MgCd2Hg2Se5 (C2/m)

This crystal was derived from MgCd2Hg2Te5 (C2/m; itself made from CdTe by substitution) by replacing Te by Se.

The geometry is from r2SCAN (VASP, 450 eV cutoff) under symmetry constraints. Single-point runs followed with the hybrid HSE06 (VASP). Values from PBEsol (VASP) and the machine-learned potential PET-OMAD-S follow a separate relaxation.

Computing times, on virtual CPUs of a shared Intel Xeon server
Method | k-points | One run
r2SCAN (VASP) | 8×8×8 | not given
r2SCAN (GPAW) | 8×8×8 | 35 min on 8 CPUs
PBEsol (VASP) | 8×8×8 | not given
OFR2 (VASP) | 8×8×8 | not given
HSE06 (VASP) | 8×8×8 | not given
PET-OMAD-S | n/a | under 1 s on 1 CPU
One run is the wall time to compute the 10-atom cell from scratch, at fixed geometry with those k-points, plus any analysis of its bands, orbitals and charges, which differs between methods. HSE06 (VASP) takes its exact exchange from every second k-point along each axis.

A machine-learned potential finds that this structure, once disturbed, distorts and gains at least 20 meV per atom. HSE06 tends to make a metal's bands too wide and its moments too large, so a GGA is often nearer to measurement. The density of states is a broadened average over interpolated bands, and can be 20% or more from the value at the Fermi level itself.

The crystal is monoclinic (C2/m). Its primitive cell in fractional coordinates:
a, b, c = 3.977, 6.939, 9.148 Å; α, β, γ = 74.23°, 102.55°, 106.65°
Mg 0 0.5 0.5
Cd 0.1974 0.0898 0.305
Cd 0.8026 0.9102 0.695
Se 0.3979 0.208 0.5877
Se 0.1912 0.5962 0.7861
Se 0 0 0
Se 0.8088 0.4038 0.2139
Se 0.6021 0.792 0.4123
Hg 0.602 0.3057 0.8983
Hg 0.398 0.6943 0.1017

Method | Formation energy (eV/atom) | Volume per atom (Å³) | Bulk modulus (GPa) | Density of states at E_F (states/eV per atom)
r2SCAN | −0.559 | 23.00 | n/a | 0.29
HSE06 | n/a | n/a | n/a | 0.15
PBEsol | −0.451 | 22.36 | n/a | 0.35
PET-OMAD-S | −0.458 | 22.22 | 64 | n/a

It has no band gap in r2SCAN, and the states at the Fermi level are mainly Se p. It has none in HSE06 either.

At 0 K, PET-OMAD-S finds it unstable, with imaginary vibration at the zone centre (down to 60i cm⁻¹).